Hexagonal Zr4N2PSb from first principles

This crystal was derived from Ti4N2PSb (P-6m2) by replacing Ti by Zr.

We optimised the atoms and lattice with plane-wave r2SCAN in our DFT code, keeping the symmetry. For comparison we relaxed it with PBEsol (our DFT code) and the machine-learned potential SevenNet-0.

Computing times, on virtual CPUs of a shared AMD EPYC server
Method | k-points | One run
r2SCAN (our DFT code) | 14×14×3 | 72 s on 1 CPU
PBEsol (our DFT code) | 14×14×3 | 34 s on 1 CPU
r2SCAN+SOC (our DFT code) | 14×14×3 | 2 min on 1 CPU
r2SCAN-L (VASP) | 14×14×3 | not given
HSE06 (our DFT code) | 11×11×3 | 59 s on 6 CPUs
HSE12s+SOC (our DFT code) | 11×11×3 | 5 min on 16 CPUs
SevenNet-0 | n/a | under 1 s on 1 CPU
One run is the wall time to compute the 8-atom cell from scratch, at fixed geometry with those k-points, plus any analysis of its bands, orbitals and charges, which differs between methods.

The formation energy's elemental references include orthorhombic P. The resistivity is only the part that phonons cause in a perfect, ordered crystal, by the Boltzmann equation with harmonic phonons and no thermal expansion. In tests, half of 74 compounds measured 1.1 to 2 times r2SCAN's value, or 1.2 to 2.1 times PBEsol's, in part from their defects. A quarter measured more, carbides often several times as much, and a few about a third less than was computed. The mean over directions is the inverse of the mean conductivity, and is near a polycrystal's value.

The crystal is hexagonal (P-6m2). Its primitive cell in extended XYZ format, in Å:
8
Lattice="3.4465 0 0 -1.7233 2.9848 0 0 0 12.6775" pbc="T T T"
N 1.723 0.995 3.364
N 1.723 0.995 9.314
P 0 1.99 6.339
Zr 0 0 4.567
Zr 0 0 8.111
Zr 0 1.99 2.182
Zr 0 1.99 10.496
Sb 0 0 0

Method | Formation energy (eV/atom) | Volume per atom (Å³) | Resistivity from phonons at 300 K (mean over directions), in μΩ cm | Bulk modulus (GPa)
r2SCAN | −1.449 | 16.30 | 53.2 | n/a
PBEsol | −1.451 | 15.84 | 38.9 | 176
SevenNet-0 | −1.297 | 16.53 | n/a | 144

It has no band gap in r2SCAN, and the states at the Fermi level are mainly Zr d. It has none in HSE06 or HSE12s+SOC either.

At 0 K, r2SCAN finds no imaginary vibration in a supercell of 400 atoms.